Relaxed structures: Sc2SeTe2

Sheets with different numbers of (0001) layers were taken from layered Sc2SeTe2, stacked as in the bulk. Each sheet stands free in vacuum, and its atoms and in-plane lattice relaxed.

A sheet of Sc2SeTe2 (R3m), 1 layer, relaxed in PBE+D3(BJ) (VASP):
5
Lattice="4.0095 0 0 -2.0047 3.4723 0 0 0 19.6955" pbc="T T F"
Se 2.005 1.157 6.497
Sc 0 2.315 7.736
Te 0 0 9.687
Sc 2.005 1.157 11.603
Te 0 2.315 13.202

A sheet of Sc2SeTe2 (R3m), 2 layers, relaxed in PBE+D3(BJ) (VASP):
10
Lattice="4.0046 0 0 -2.0023 3.4681 0 0 0 29.416" pbc="T T F"
Se 2.002 1.156 6.489
Sc 0 2.312 7.731
Te 0 0 9.682
Sc 2.002 1.156 11.592
Te 0 2.312 13.191
Se 0 0 16.229
Sc 2.002 1.156 17.471
Te 0 2.312 19.412
Sc 0 0 21.327
Te 2.002 1.156 22.929

A sheet of Sc2SeTe2 (R3m), 3 layers, relaxed in PBE+D3(BJ) (VASP):
15
Lattice="4.0031 0 0 -2.0016 3.4668 0 0 0 39.1366" pbc="T T F"
Se 2.002 1.156 6.49
Sc 0 2.311 7.733
Te 0 0 9.684
Sc 2.002 1.156 11.594
Te 0 2.311 13.193
Se 0 0 16.225
Sc 2.002 1.156 17.467
Te 0 2.311 19.407
Sc 0 0 21.315
Te 2.002 1.156 22.914
Se 0 2.311 25.946
Sc 0 0 27.189
Te 2.002 1.156 29.131
Sc 0 2.311 31.046
Te 0 0 32.648
